Computed properties of Mg2TiHg (P4/mmm)

Mg2TiHg was modelled from Mg2TiIn (P4/mmm) by replacing In by Hg.

The geometry is from r2SCAN (VASP, 450 eV cutoff) under symmetry constraints. Single-point runs followed with RPA@r2SCAN (VASP). Values from PBEsol (VASP) and the machine-learned potential PET-OMat-S follow a separate relaxation.

Computing times, on virtual CPUs of a shared Intel Xeon server
Method | k-points | One run
r2SCAN (VASP) | 9×9×8 | not given
r2SCAN (GPAW) | 9×9×8 | 2.4 min on 4 CPUs
PBEsol (VASP) | 9×9×8 | not given
MS2 (GPAW) | 9×9×8 | 4.6 min on 2 CPUs
RPA@r2SCAN (VASP) | n/a | not given
PET-OMat-S | n/a | under 1 s on 1 CPU
PBEsol+DMFT (w2dynamics) | 12×12×12 | not given
One run is the wall time to compute the 4-atom cell from scratch, at fixed geometry with those k-points, plus any analysis of its bands, orbitals and charges, which differs between methods. The RPA's time for a cell covers about twenty starts of its program, on the primitive cell and several k-meshes, which count as one run. DMFT's k-points and times are for primitive cells, which can have fewer atoms, and one run covers its bands and all the iterations of its loop.

The RPA's numerical error is about 5 meV per atom in a crystal with a clear gap and 15 in one without, or at times three times that, so it doesn't resolve smaller differences. The Fermi velocity is from interpolated bands, which at times puts it 10 to 20% too low. The density of states is a broadened average over interpolated bands, and can be 20% or more from the value at the Fermi level itself. A review of the runs doubts the density of states, mean Fermi velocity, formation energy, bulk modulus and shear modulus from r2SCAN (VASP) and MS2 (GPAW), as a missing or small moment may come from starting with too little spin, or none.

Property | r2SCAN | PBEsol | RPA@r2SCAN | PET-OMat-S
Formation energy (eV/atom) | −0.050 | −0.080 | −0.060 | −0.042
Volume per atom (Å³) | 19.09 | 18.83 | n/a | 19.58
Bulk modulus (GPa) | 75 | 75 | n/a | 65
Density of states at E_F (states/eV per atom) | 0.78 | 0.88 | n/a | n/a
Shear modulus (GPa) | 36 | 37 | n/a | 31
Highest phonon at Γ (cm⁻¹) | n/a | 306 | n/a | 285
Mean Fermi velocity (10⁵ m/s) | 3.6 | 3.3 | n/a | n/a

It has no band gap in r2SCAN, and the states at the Fermi level are mainly Ti d. The hybrid HSE03 in the program VASP has no result, as it failed a test of convergence. The hybrid HSE06 in the program VASP has no result, as it failed a test of convergence. Dynamical mean-field theory (PBEsol+DMFT in w2dynamics; U = 3.7 eV and J = 0.57 eV on Ti d) describes the paramagnet at 600 K. Such results depend on U and J. The paramagnet is a metal whose quasiparticles are damped, so its mass enhancement is rough. It has a mass enhancement of 1.9 and unscreened d moments of up to 1.1 μB.

At 0 K, PBEsol finds no imaginary vibration at the zone centre.

The crystal is tetragonal (P4/mmm). Its primitive cell in extended XYZ format, in Å:
4
Lattice="4.1911 0 0 0 0 -4.1911 0 4.3469 0" pbc="T T T"
Mg 0 2.173 -2.096
Mg 2.096 2.173 0
Ti 0 0 0
Hg 2.096 0 -2.096